Relaxed structures: ZnO

A uniaxial stress strained ZnO along [11-20]. Positive strain is tensile. The atoms and the rest of the lattice relaxed, so that the only stress is the imposed one.

ZnO (P63mc), -2% uniaxial strain along [11-20], relaxed in PBE (VASP):
{"group": "Cmc2_1", "cell": {"a": 3.221, "b": 5.744, "c": 5.333}, "sites": [["O", "4a", 0, 0.3364, 0.1216], ["Zn", "4a", 0, 0.335, 0.4981]]}

ZnO (P63mc), -1% uniaxial strain along [11-20], relaxed in PBE (VASP):
{"group": "Cmc2_1", "cell": {"a": 3.254, "b": 5.718, "c": 5.32}, "sites": [["O", "4a", 0, 0.3349, 0.121], ["Zn", "4a", 0, 0.3341, 0.4987]]}

ZnO (P63mc), +1% uniaxial strain along [11-20], relaxed in PBE (VASP):
{"group": "Cmc2_1", "cell": {"a": 3.32, "b": 5.668, "c": 5.291}, "sites": [["O", "4a", 0, 0.3318, 0.6196], ["Zn", "4a", 0, 0.3326, 0.0001]]}

ZnO (P63mc), +2% uniaxial strain along [11-20], relaxed in PBE (VASP):
{"group": "Cmc2_1", "cell": {"a": 3.353, "b": 5.644, "c": 5.277}, "sites": [["O", "4a", 0, 0.3301, 0.6189], ["Zn", "4a", 0, 0.3318, 0.0008]]}

ZnO (P63mc), +2% uniaxial strain along [11-20], other dimensions held, relaxed in PBE (VASP):
{"group": "Cmc2_1", "cell": {"a": 3.353, "b": 5.693, "c": 5.306}, "sites": [["O", "4a", 0, 0.3313, 0.6191], ["Zn", "4a", 0, 0.3323, 0.0005]]}
